Relaxed structures from a DFT study of W on B's site in BN (F-43m)

They can include metastable forms and reference structures, such as a clean host or a free molecule. Learned potentials proposed many of the starting structures, and made any amorphous part.

A periodic cell (B139N140W, charge +1, atomic moments summing to 1.9 μB), relaxed in r2SCAN:
280
Lattice="0 -10.829 -7.2194 10.829 7.2194 0 7.2194 0 10.829" pbc="T T T"
N 2.752 -8.079 -6.312
N 1.084 -9.745 -6.136
N 9.745 -4.693 -6.137
B 3.634 -9.014 -5.402
B 1.818 -7.196 -5.405
B 5.416 -7.22 -5.412
B 7.197 -5.426 -5.403
B 8.957 -3.628 -5.348
B 10.848 -1.736 -5.348
N 2.75 -9.921 -4.468
N 0.908 -8.077 -4.47
N 4.521 -8.119 -4.505
N 2.715 -6.308 -4.51
N 6.311 -6.322 -4.505
N 4.517 -4.51 -4.514
N 8.08 -4.518 -4.47
N 6.317 -2.705 -4.513
N 9.927 -2.707 -4.509
B 1.814 -9.011 -3.587
B 3.613 -7.216 -3.607
B 7.218 -7.225 -3.603
B 1.808 -5.414 -3.611
B 5.412 -5.414 -3.607
B 9.012 -5.426 -3.585
B 3.616 -3.612 -3.616
B 7.199 -3.609 -3.59
B 10.826 -3.609 -3.6
B 9.017 -1.797 -3.601
B 10.828 0.024 -3.588
N 2.71 -8.114 -2.7
N 6.319 -8.124 -2.703
N 4.513 -6.316 -2.708
N 8.118 -6.322 -2.697
N 2.715 -4.518 -2.713
N 6.309 -4.51 -2.699
N 9.923 -4.514 -2.704
N 4.523 -2.712 -2.713
N 8.118 -2.705 -2.704
N 11.729 -2.703 -2.708
N 6.318 -0.903 -2.709
N 9.923 -0.897 -2.704
N 8.12 0.902 -2.709
N 11.731 0.916 -2.697
B 3.609 -9.021 -1.805
B 5.415 -7.215 -1.809
B 3.614 -5.418 -1.805
B 7.217 -5.41 -1.803
B 10.829 -5.417 -1.801
B 1.817 -3.632 -1.817
B 5.417 -3.612 -1.801
B 9.022 -3.607 -1.801
B 12.628 -3.61 -1.808
B 3.635 -1.817 -1.817
B 7.219 -1.802 -1.802
B 10.824 -1.801 -1.802
B 5.419 -0.001 -1.807
B 9.02 0.002 -1.802
B 12.632 0.007 -1.8
B 7.218 1.801 -1.807
B 10.826 1.808 -1.801
N 1.083 -1.084 -1.084
N 4.507 -8.114 -0.91
N 8.124 -8.123 -0.903
N 2.705 -6.312 -0.901
N 6.318 -6.308 -0.912
N 9.927 -6.318 -0.902
N 4.521 -4.521 -0.902
N 8.123 -4.51 -0.902
N 11.729 -4.512 -0.904
N 2.75 -2.749 -0.909
N 6.318 -2.706 -0.901
N 9.925 -2.706 -0.903
N 13.523 -2.705 -0.915
N 4.516 -0.906 -0.905
N 8.12 -0.901 -0.9
N 11.727 -0.898 -0.904
N 6.316 0.9 -0.903
N 9.923 0.904 -0.901
N 8.117 2.703 -0.904
N 11.732 2.709 -0.901
N 9.927 4.508 -0.901
B 5.403 -9.012 -0.023
B 3.605 -7.212 -0.003
B 7.221 -7.198 -0.021
B 5.419 -5.412 -0.003
B 9.027 -5.411 -0.001
B 12.63 -5.416 -0.003
B 3.631 -3.63 0.001
B 7.221 -3.608 0.001
B 10.828 -3.608 -0.001
B 14.415 -3.61 -0.024
B 1.872 -1.872 -0.019
B 5.419 -1.807 0.002
B 9.023 -1.804 0.001
B 12.624 -1.801 -0.006
W -0.001 0 0.001
B 3.62 -0.003 0
B 7.219 -0.002 0.001
B 10.824 0.002 0
B 5.413 1.799 -0.001
B 9.02 1.801 0.001
B 12.632 1.805 0.002
B 7.197 3.586 0
B 10.826 3.601 0.002
B 8.956 5.347 0.018
N 6.311 -8.079 0.86
N 4.506 -6.306 0.898
N 8.125 -6.312 0.899
N 11.731 -6.317 0.9
N 2.706 -4.512 0.904
N 6.319 -4.512 0.903
N 9.928 -4.51 0.9
N 13.531 -4.513 0.897
N 4.517 -2.71 0.905
N 8.122 -2.707 0.902
N 11.73 -2.705 0.899
N 15.297 -2.7 0.858
N 2.711 -0.901 0.902
N 6.317 -0.904 0.904
N 9.925 -0.902 0.902
N 13.524 -0.894 0.895
N 4.512 0.9 0.906
N 8.119 0.9 0.904
N 11.726 0.906 0.902
N 6.306 2.694 0.903
N 9.921 2.705 0.906
N 8.078 4.468 0.908
N 11.728 4.509 0.901
B 7.201 -8.958 1.737
B 16.176 -3.591 1.735
B 5.403 -7.194 1.792
B 9.032 -7.211 1.797
B 7.222 -5.41 1.802
B 10.831 -5.411 1.8
B 5.419 -3.61 1.807
B 9.026 -3.608 1.803
B 12.63 -3.609 1.799
B 3.619 -1.812 1.812
B 7.221 -1.806 1.805
B 10.827 -1.804 1.803
B 14.413 -1.791 1.79
B 5.418 -0.005 1.808
B 9.024 -0.002 1.805
B 12.625 0.007 1.803
B 7.214 1.795 1.808
B 10.825 1.802 1.807
B 14.434 1.81 1.806
B 9.01 3.584 1.818
B 12.636 3.603 1.812
B 1.872 0.019 1.873
B 10.808 5.348 1.873
N 6.136 -9.746 2.524
N 8.122 -8.118 2.707
N 6.315 -6.313 2.704
N 9.932 -6.313 2.703
N 4.511 -4.511 2.707
N 8.124 -4.512 2.705
N 11.733 -4.511 2.703
N 15.337 -4.51 2.707
N 6.32 -2.709 2.708
N 9.928 -2.707 2.705
N 13.534 -2.704 2.701
N 4.516 -0.906 2.712
N 8.122 -0.904 2.707
N 11.73 -0.901 2.705
N 15.299 -0.858 2.699
N 6.316 0.897 2.711
N 9.925 0.901 2.709
N 13.523 0.915 2.706
N 8.115 2.695 2.714
N 11.727 2.707 2.711
N 13.535 4.512 2.708
N 11.729 6.319 2.712
N 9.919 4.47 2.751
B 9.093 -8.957 3.628
B 7.22 -7.209 3.606
B 10.853 -7.198 3.608
B 5.413 -5.41 3.609
B 9.028 -5.412 3.604
B 12.638 -5.41 3.606
B 7.222 -3.61 3.607
B 10.831 -3.609 3.604
B 14.429 -3.607 3.606
B 5.418 -1.81 3.61
B 9.026 -1.806 3.607
B 12.631 -1.802 3.605
B 16.177 -1.736 3.588
B 3.632 -0.001 3.632
B 7.221 -0.005 3.611
B 10.829 -0.001 3.608
B 14.416 0.025 3.606
B 5.421 1.803 3.616
B 9.023 1.796 3.615
B 12.629 1.809 3.611
B 10.826 3.588 3.633
B 14.439 3.608 3.611
B 12.638 5.408 3.619
N 8.125 -6.317 4.509
N 11.745 -6.306 4.511
N 6.317 -4.513 4.509
N 9.931 -4.513 4.506
N 13.539 -4.511 4.512
N 4.511 -2.709 4.511
N 8.124 -2.71 4.51
N 11.735 -2.708 4.506
N 15.338 -2.708 4.508
N 6.318 -0.906 4.513
N 9.929 -0.904 4.51
N 13.536 -0.898 4.508
N 17.148 -0.897 4.508
N 4.523 0.902 4.525
N 8.122 0.897 4.514
N 11.731 0.902 4.511
N 15.338 0.908 4.512
N 9.927 2.694 4.524
N 13.535 2.709 4.513
N 11.732 4.509 4.517
N 13.538 6.315 4.515
B 7.219 -5.417 5.408
B 10.836 -5.408 5.412
B 5.413 -3.612 5.41
B 9.028 -3.615 5.404
B 12.634 -3.607 5.412
B 7.221 -1.809 5.409
B 10.836 -1.806 5.405
B 14.432 -1.797 5.417
B 5.42 -0.003 5.417
B 9.027 -0.004 5.411
B 12.638 0.002 5.408
B 16.237 0.01 5.418
B 7.223 1.803 5.414
B 10.831 1.8 5.418
B 14.437 1.809 5.415
B 9.026 3.605 5.419
B 12.635 3.609 5.418
B 14.438 5.41 5.414
N 8.124 -4.524 6.303
N 6.316 -2.712 6.311
N 9.935 -2.714 6.304
N 8.126 -0.908 6.314
N 11.744 -0.903 6.303
N 15.341 -0.901 6.316
N 6.318 0.903 6.318
N 9.931 0.898 6.315
N 13.538 0.904 6.315
N 17.144 0.906 6.318
N 11.733 2.706 6.318
N 15.34 2.709 6.316
N 13.536 4.511 6.318
N 15.339 6.314 6.313
B 7.219 -3.633 7.195
B 9.039 -1.819 7.193
B 12.639 -1.804 7.213
B 7.222 -0.002 7.209
B 10.854 -0.003 7.197
B 14.437 0.003 7.219
B 9.032 1.807 7.212
B 12.638 1.806 7.217
B 16.239 1.805 7.218
B 10.832 3.61 7.217
B 14.437 3.608 7.217
B 16.239 5.408 7.21
N 8.129 -2.751 8.077
N 6.319 -0.902 8.117
N 9.971 -0.911 8.078
N 8.121 0.899 8.118
N 11.738 0.903 8.118
N 9.928 2.706 8.12
N 13.538 2.707 8.12
N 17.143 2.704 8.118
N 15.341 4.512 8.12
B 7.238 -1.873 8.956
B 9.093 -0.021 8.957
B 10.839 1.809 9.017
B 12.634 3.609 9.019
B 16.236 3.601 9.018
B 14.43 5.409 9.016
N 9.932 0.9 9.928
N 11.736 2.709 9.924
N 13.534 4.509 9.923

A periodic cell (B139N140W, charge -1), relaxed in r2SCAN:
280
Lattice="0 -10.829 -7.2194 10.829 7.2194 0 7.2194 0 10.829" pbc="T T T"
N 2.758 -8.074 -6.309
N 1.095 -9.753 -6.094
N 9.796 -4.684 -6.146
B 3.63 -9.014 -5.401
B 1.82 -7.2 -5.408
B 5.419 -7.218 -5.41
B 7.21 -5.421 -5.406
B 9.02 -3.647 -5.387
B 10.867 -1.782 -5.347
N 2.758 -9.917 -4.459
N 0.91 -8.066 -4.466
N 4.523 -8.115 -4.501
N 2.719 -6.304 -4.511
N 6.312 -6.32 -4.504
N 4.52 -4.509 -4.517
N 8.084 -4.518 -4.475
N 6.319 -2.705 -4.517
N 9.93 -2.711 -4.494
B 1.814 -9.009 -3.592
B 3.615 -7.211 -3.609
B 7.217 -7.222 -3.603
B 1.811 -5.412 -3.614
B 5.416 -5.411 -3.61
B 9.013 -5.424 -3.595
B 3.62 -3.611 -3.619
B 7.209 -3.612 -3.602
B 10.827 -3.612 -3.606
B 9.026 -1.808 -3.609
B 10.833 0.024 -3.593
N 2.71 -8.107 -2.7
N 6.317 -8.121 -2.701
N 4.514 -6.311 -2.71
N 8.116 -6.322 -2.696
N 2.718 -4.518 -2.717
N 6.312 -4.508 -2.703
N 9.922 -4.516 -2.7
N 4.527 -2.713 -2.718
N 8.119 -2.706 -2.704
N 11.728 -2.702 -2.706
N 6.321 -0.904 -2.711
N 9.924 -0.894 -2.704
N 8.12 0.901 -2.709
N 11.732 0.921 -2.697
B 3.604 -9.015 -1.809
B 5.413 -7.209 -1.812
B 3.614 -5.412 -1.809
B 7.216 -5.407 -1.809
B 10.825 -5.417 -1.803
B 1.819 -3.626 -1.817
B 5.419 -3.611 -1.807
B 9.023 -3.609 -1.806
B 12.624 -3.606 -1.813
B 3.632 -1.817 -1.818
B 7.22 -1.805 -1.806
B 10.824 -1.799 -1.808
B 5.417 -0.004 -1.806
B 9.021 0.003 -1.805
B 12.631 0.013 -1.803
B 7.218 1.802 -1.804
B 10.829 1.814 -1.802
N 1.094 -1.126 -1.075
N 4.501 -8.105 -0.917
N 8.123 -8.121 -0.902
N 2.703 -6.306 -0.905
N 6.317 -6.298 -0.919
N 9.925 -6.32 -0.899
N 4.523 -4.518 -0.905
N 8.122 -4.509 -0.902
N 11.727 -4.512 -0.904
N 2.76 -2.756 -0.911
N 6.319 -2.708 -0.902
N 9.924 -2.704 -0.904
N 13.514 -2.701 -0.922
N 4.521 -0.91 -0.904
N 8.12 -0.901 -0.901
N 11.723 -0.893 -0.907
N 6.317 0.898 -0.902
N 9.922 0.907 -0.901
N 8.116 2.701 -0.902
N 11.733 2.709 -0.902
N 9.931 4.492 -0.897
B 5.394 -9.004 -0.033
B 3.599 -7.204 -0.009
B 7.217 -7.189 -0.03
B 5.416 -5.406 -0.009
B 9.025 -5.413 0
B 12.63 -5.416 -0.001
B 3.629 -3.626 -0.005
B 7.22 -3.608 -0.001
B 10.826 -3.607 -0.004
B 14.406 -3.604 -0.031
B 1.847 -1.868 -0.027
B 5.416 -1.807 0
B 9.022 -1.803 -0.001
B 12.619 -1.796 -0.011
B 3.617 -0.006 0.004
B 7.217 -0.001 0.002
B 10.822 0.007 -0.002
B 5.412 1.799 0.004
B 9.019 1.806 0.003
B 12.63 1.814 -0.001
B 7.205 3.596 0.006
B 10.828 3.609 0.006
B 9.018 5.384 0.038
N 6.301 -8.05 0.833
N 15.271 -2.691 0.833
N 4.499 -6.295 0.891
N 8.124 -6.311 0.898
N 11.73 -6.319 0.901
N 2.706 -4.51 0.903
N 6.318 -4.51 0.901
N 9.927 -4.509 0.9
N 13.527 -4.511 0.895
N 4.518 -2.711 0.905
N 8.122 -2.706 0.903
N 11.726 -2.702 0.897
N 2.71 -0.905 0.905
N 6.318 -0.904 0.906
N 9.923 -0.899 0.902
N 13.514 -0.884 0.888
N 4.518 0.899 0.911
N 8.118 0.9 0.906
N 11.722 0.91 0.9
N 6.308 2.696 0.907
N 9.919 2.703 0.909
N 8.081 4.474 0.911
N 11.73 4.499 0.907
B 7.171 -8.939 1.717
B 16.155 -3.571 1.737
B 5.393 -7.182 1.785
B 9.028 -7.223 1.806
B 7.22 -5.413 1.802
B 10.831 -5.414 1.802
B 5.415 -3.608 1.806
B 9.025 -3.609 1.803
B 12.631 -3.606 1.798
B 3.607 -1.805 1.807
B 7.219 -1.806 1.806
B 10.826 -1.801 1.801
B 14.402 -1.782 1.782
B 5.414 -0.002 1.811
B 9.021 0.001 1.807
B 12.619 0.014 1.8
B 7.214 1.799 1.811
B 10.821 1.809 1.808
B 14.427 1.818 1.802
B 9.011 3.596 1.818
B 12.626 3.611 1.807
B 10.798 5.375 1.847
B 1.847 0.028 1.87
N 6.05 -9.669 2.447
N 8.112 -8.123 2.707
N 6.312 -6.311 2.701
N 9.932 -6.314 2.703
N 4.509 -4.509 2.707
N 8.123 -4.512 2.705
N 11.733 -4.509 2.702
N 15.332 -4.502 2.707
N 6.319 -2.709 2.709
N 9.927 -2.706 2.704
N 13.528 -2.699 2.697
N 4.517 -0.905 2.715
N 8.121 -0.904 2.709
N 11.726 -0.897 2.703
N 15.273 -0.831 2.689
N 6.316 0.898 2.715
N 9.922 0.901 2.711
N 13.514 0.925 2.704
N 8.112 2.695 2.718
N 11.723 2.707 2.714
N 13.533 4.511 2.711
N 11.73 6.315 2.725
N 9.914 4.467 2.756
W 7.195 -10.696 3.472
B 7.22 -7.225 3.606
B 10.851 -7.202 3.614
B 5.411 -5.412 3.608
B 9.028 -5.418 3.604
B 12.642 -5.409 3.609
B 7.221 -3.611 3.609
B 10.833 -3.609 3.603
B 14.439 -3.607 3.607
B 5.415 -1.807 3.612
B 9.025 -1.806 3.609
B 12.633 -1.8 3.603
B 16.155 -1.737 3.567
B 3.629 0.004 3.633
B 7.218 -0.003 3.615
B 10.826 0.002 3.61
B 14.407 0.033 3.601
B 5.42 1.806 3.618
B 9.02 1.799 3.618
B 12.622 1.814 3.609
B 10.818 3.594 3.629
B 14.434 3.612 3.61
B 12.63 5.414 3.615
B 9.07 -9.021 3.655
N 8.124 -6.318 4.506
N 11.748 -6.303 4.512
N 6.316 -4.512 4.508
N 9.932 -4.513 4.504
N 13.538 -4.509 4.51
N 4.51 -2.709 4.512
N 8.124 -2.71 4.51
N 11.736 -2.706 4.503
N 15.334 -2.706 4.499
N 6.318 -0.905 4.516
N 9.928 -0.904 4.51
N 13.533 -0.894 4.504
N 17.147 -0.908 4.501
N 4.524 0.905 4.528
N 8.12 0.897 4.518
N 11.729 0.903 4.513
N 15.336 0.91 4.51
N 9.924 2.694 4.527
N 13.532 2.709 4.514
N 11.729 4.507 4.521
N 13.538 6.315 4.519
B 7.221 -5.422 5.406
B 10.84 -5.409 5.411
B 5.413 -3.61 5.413
B 9.03 -3.616 5.405
B 12.641 -3.607 5.409
B 7.221 -1.808 5.416
B 10.838 -1.807 5.405
B 14.439 -1.806 5.407
B 5.418 0 5.422
B 9.025 -0.003 5.419
B 12.638 -0.001 5.407
B 16.243 -0.003 5.411
B 7.221 1.804 5.42
B 10.826 1.799 5.421
B 14.438 1.808 5.415
B 9.023 3.604 5.42
B 12.632 3.609 5.418
B 14.437 5.412 5.416
N 8.125 -4.526 6.299
N 6.316 -2.711 6.312
N 9.938 -2.715 6.3
N 8.124 -0.907 6.315
N 11.747 -0.904 6.3
N 15.342 -0.904 6.312
N 6.315 0.905 6.319
N 9.931 0.897 6.317
N 13.539 0.902 6.314
N 17.143 0.905 6.314
N 11.731 2.704 6.32
N 15.339 2.709 6.317
N 13.535 4.51 6.32
N 15.337 6.316 6.314
B 7.225 -3.63 7.196
B 9.04 -1.818 7.199
B 12.642 -1.806 7.209
B 7.221 -0.002 7.227
B 10.85 -0.009 7.201
B 14.441 -0.002 7.215
B 9.028 1.799 7.224
B 12.637 1.802 7.219
B 16.241 1.805 7.217
B 10.828 3.605 7.223
B 14.439 3.61 7.222
B 16.243 5.413 7.224
N 8.131 -2.757 8.068
N 6.318 -0.896 8.127
N 9.977 -0.913 8.073
N 8.114 0.898 8.123
N 11.742 0.899 8.117
N 9.928 2.701 8.126
N 13.538 2.706 8.121
N 17.144 2.703 8.117
N 15.341 4.512 8.125
B 7.258 -1.875 9.002
B 9.07 -0.049 9.02
B 10.84 1.796 9.03
B 12.636 3.609 9.025
B 16.245 3.606 9.03
B 14.437 5.416 9.027
N 9.959 0.891 9.935
N 11.74 2.709 9.927
N 13.534 4.511 9.925

A periodic cell (B139N140W, atomic moments summing to 1 μB), relaxed in r2SCAN:
280
Lattice="0 -10.829 -7.2194 10.829 7.2194 0 7.2194 0 10.829" pbc="T T T"
N 2.753 -8.08 -6.311
N 1.063 -9.767 -6.141
N 9.764 -4.674 -6.139
B 3.629 -9.017 -5.404
B 1.817 -7.201 -5.408
B 5.416 -7.221 -5.412
B 7.202 -5.425 -5.405
B 8.989 -3.636 -5.363
B 10.856 -1.769 -5.363
N 2.748 -9.92 -4.472
N 0.909 -8.079 -4.476
N 4.521 -8.119 -4.504
N 2.717 -6.309 -4.511
N 6.311 -6.323 -4.505
N 4.519 -4.512 -4.516
N 8.081 -4.519 -4.474
N 6.319 -2.705 -4.516
N 9.927 -2.708 -4.503
B 1.813 -9.012 -3.594
B 3.615 -7.216 -3.608
B 7.217 -7.225 -3.603
B 1.81 -5.417 -3.615
B 5.415 -5.415 -3.608
B 9.013 -5.425 -3.592
B 3.62 -3.615 -3.619
B 7.204 -3.611 -3.597
B 10.825 -3.609 -3.606
B 9.023 -1.803 -3.608
B 10.83 0.019 -3.596
N 2.71 -8.112 -2.702
N 6.319 -8.125 -2.702
N 4.515 -6.316 -2.709
N 8.117 -6.324 -2.697
N 2.719 -4.523 -2.717
N 6.312 -4.511 -2.702
N 9.922 -4.514 -2.704
N 4.528 -2.716 -2.718
N 8.118 -2.705 -2.705
N 11.728 -2.703 -2.708
N 6.319 -0.903 -2.711
N 9.923 -0.896 -2.705
N 8.119 0.901 -2.71
N 11.732 0.915 -2.7
B 3.606 -9.02 -1.808
B 5.416 -7.215 -1.81
B 3.617 -5.419 -1.808
B 7.218 -5.411 -1.806
B 10.827 -5.416 -1.804
B 1.823 -3.639 -1.818
B 5.421 -3.615 -1.805
B 9.022 -3.608 -1.805
B 12.626 -3.608 -1.812
B 3.642 -1.823 -1.819
B 7.22 -1.804 -1.805
B 10.825 -1.8 -1.807
B 5.419 -0.002 -1.808
B 9.021 0.002 -1.805
B 12.632 0.008 -1.803
B 7.217 1.802 -1.807
B 10.828 1.808 -1.803
N 1.13 -1.13 -1.106
N 4.505 -8.111 -0.913
N 8.124 -8.124 -0.9
N 2.705 -6.311 -0.904
N 6.32 -6.306 -0.914
N 9.926 -6.319 -0.901
N 4.526 -4.523 -0.904
N 8.122 -4.51 -0.903
N 11.728 -4.511 -0.905
N 2.765 -2.764 -0.912
N 6.319 -2.708 -0.902
N 9.925 -2.704 -0.904
N 13.519 -2.704 -0.918
N 4.52 -0.909 -0.905
N 8.12 -0.901 -0.902
N 11.725 -0.896 -0.906
N 6.316 0.899 -0.903
N 9.923 0.905 -0.903
N 8.116 2.7 -0.903
N 11.733 2.706 -0.903
N 9.93 4.498 -0.899
B 5.401 -9.009 -0.026
B 3.602 -7.21 -0.006
B 7.22 -7.196 -0.023
B 5.419 -5.412 -0.006
B 9.026 -5.412 -0.002
B 12.63 -5.415 -0.003
B 3.635 -3.634 -0.002
B 7.221 -3.609 0
B 10.827 -3.607 -0.004
B 14.411 -3.606 -0.026
B 1.879 -1.88 -0.024
B 5.419 -1.808 0.001
B 9.023 -1.803 -0.001
B 12.622 -1.799 -0.009
B 3.617 -0.005 0.003
B 7.218 -0.002 0.001
B 10.823 0.004 -0.002
B 5.412 1.798 0.001
B 9.019 1.803 0.001
B 12.632 1.808 0
B 7.199 3.589 0.002
B 10.828 3.604 0.003
B 8.981 5.372 0.041
N 6.307 -8.066 0.85
N 15.284 -2.695 0.847
N 4.503 -6.302 0.894
N 8.125 -6.311 0.898
N 11.73 -6.318 0.899
N 2.707 -4.512 0.903
N 6.319 -4.511 0.901
N 9.928 -4.509 0.899
N 13.528 -4.512 0.896
N 4.519 -2.712 0.904
N 8.123 -2.707 0.902
N 11.728 -2.703 0.897
N 2.713 -0.906 0.9
N 6.318 -0.905 0.904
N 9.924 -0.9 0.901
N 13.519 -0.889 0.891
N 4.515 0.898 0.906
N 8.119 0.9 0.904
N 11.724 0.907 0.9
N 6.306 2.693 0.904
N 9.921 2.703 0.906
N 8.076 4.467 0.91
N 11.73 4.508 0.9
B 7.186 -8.942 1.746
B 16.16 -3.574 1.745
B 5.398 -7.187 1.79
B 9.029 -7.213 1.804
B 7.221 -5.411 1.802
B 10.831 -5.412 1.801
B 5.417 -3.61 1.806
B 9.026 -3.609 1.803
B 12.63 -3.607 1.799
B 3.613 -1.808 1.808
B 7.22 -1.806 1.806
B 10.827 -1.802 1.802
B 14.406 -1.785 1.788
B 5.415 -0.004 1.809
B 9.022 -0.001 1.806
B 12.622 0.011 1.801
B 7.214 1.796 1.809
B 10.824 1.806 1.807
B 14.43 1.814 1.804
B 9.011 3.589 1.817
B 12.631 3.609 1.808
B 1.839 0.027 1.859
B 10.799 5.379 1.86
N 6.089 -9.698 2.5
N 8.118 -8.11 2.709
N 6.313 -6.31 2.703
N 9.933 -6.312 2.704
N 4.51 -4.51 2.707
N 8.124 -4.511 2.705
N 11.734 -4.51 2.702
N 15.327 -4.507 2.709
N 6.319 -2.709 2.708
N 9.928 -2.706 2.705
N 13.53 -2.7 2.7
N 4.516 -0.906 2.712
N 8.122 -0.904 2.708
N 11.728 -0.898 2.704
N 15.284 -0.843 2.694
N 6.316 0.897 2.712
N 9.924 0.901 2.709
N 13.518 0.92 2.705
N 8.114 2.694 2.716
N 11.725 2.708 2.711
N 9.916 4.471 2.748
N 13.534 4.512 2.708
N 11.727 6.319 2.719
B 9.067 -8.984 3.65
B 7.219 -7.213 3.607
B 10.85 -7.202 3.611
B 5.411 -5.41 3.608
B 9.028 -5.414 3.605
B 12.639 -5.41 3.607
B 7.221 -3.611 3.608
B 10.832 -3.609 3.603
B 14.433 -3.606 3.608
B 5.416 -1.808 3.611
B 9.026 -1.806 3.608
B 12.632 -1.8 3.604
B 16.168 -1.728 3.582
B 3.627 0.001 3.628
B 7.22 -0.005 3.613
B 10.828 0.001 3.609
B 14.412 0.029 3.603
B 5.42 1.803 3.617
B 9.022 1.797 3.616
B 12.625 1.812 3.608
B 10.822 3.593 3.627
B 14.436 3.61 3.61
B 12.632 5.414 3.614
N 8.125 -6.316 4.508
N 11.746 -6.307 4.511
N 6.317 -4.512 4.509
N 9.932 -4.513 4.505
N 13.537 -4.51 4.511
N 4.511 -2.709 4.511
N 8.124 -2.71 4.51
N 11.735 -2.707 4.505
N 15.337 -2.704 4.505
N 6.319 -0.906 4.515
N 9.928 -0.904 4.511
N 13.534 -0.895 4.506
N 17.145 -0.896 4.505
N 4.522 0.902 4.525
N 8.121 0.897 4.517
N 11.73 0.904 4.512
N 15.335 0.911 4.51
N 9.925 2.695 4.523
N 13.533 2.71 4.512
N 11.729 4.508 4.517
N 13.537 6.316 4.516
B 7.22 -5.42 5.406
B 10.838 -5.411 5.411
B 5.412 -3.611 5.412
B 9.029 -3.617 5.403
B 12.638 -3.608 5.41
B 7.22 -1.809 5.414
B 10.838 -1.807 5.404
B 14.437 -1.801 5.411
B 5.418 -0.002 5.42
B 9.027 -0.003 5.415
B 12.638 0.001 5.407
B 16.241 0.005 5.413
B 7.222 1.802 5.418
B 10.828 1.801 5.418
B 14.437 1.809 5.414
B 9.025 3.604 5.42
B 12.633 3.61 5.416
B 14.437 5.411 5.414
N 8.125 -4.527 6.3
N 6.316 -2.712 6.313
N 9.938 -2.717 6.301
N 8.125 -0.908 6.317
N 11.747 -0.904 6.3
N 15.341 -0.901 6.314
N 6.318 0.902 6.321
N 9.931 0.899 6.318
N 13.537 0.904 6.314
N 17.143 0.906 6.316
N 11.731 2.706 6.318
N 15.339 2.709 6.316
N 13.535 4.511 6.318
N 15.338 6.314 6.315
B 7.222 -3.637 7.193
B 9.041 -1.822 7.191
B 12.643 -1.806 7.21
B 7.222 -0.002 7.224
B 10.856 -0.006 7.195
B 14.439 0 7.216
B 9.03 1.805 7.222
B 12.637 1.805 7.218
B 16.24 1.804 7.217
B 10.83 3.609 7.219
B 14.437 3.609 7.219
B 16.239 5.409 7.219
N 8.134 -2.764 8.068
N 6.322 -0.899 8.129
N 9.984 -0.916 8.069
N 8.119 0.895 8.132
N 11.739 0.901 8.117
N 9.928 2.705 8.124
N 13.537 2.707 8.12
N 17.143 2.702 8.117
N 15.34 4.512 8.124
B 7.254 -1.889 8.966
B 9.108 -0.037 8.967
B 10.837 1.805 9.024
B 12.634 3.609 9.021
B 16.239 3.602 9.024
B 14.431 5.412 9.023
N 9.942 0.895 9.93
N 11.737 2.708 9.925
N 13.532 4.509 9.924
W 7.216 -0.002 10.681
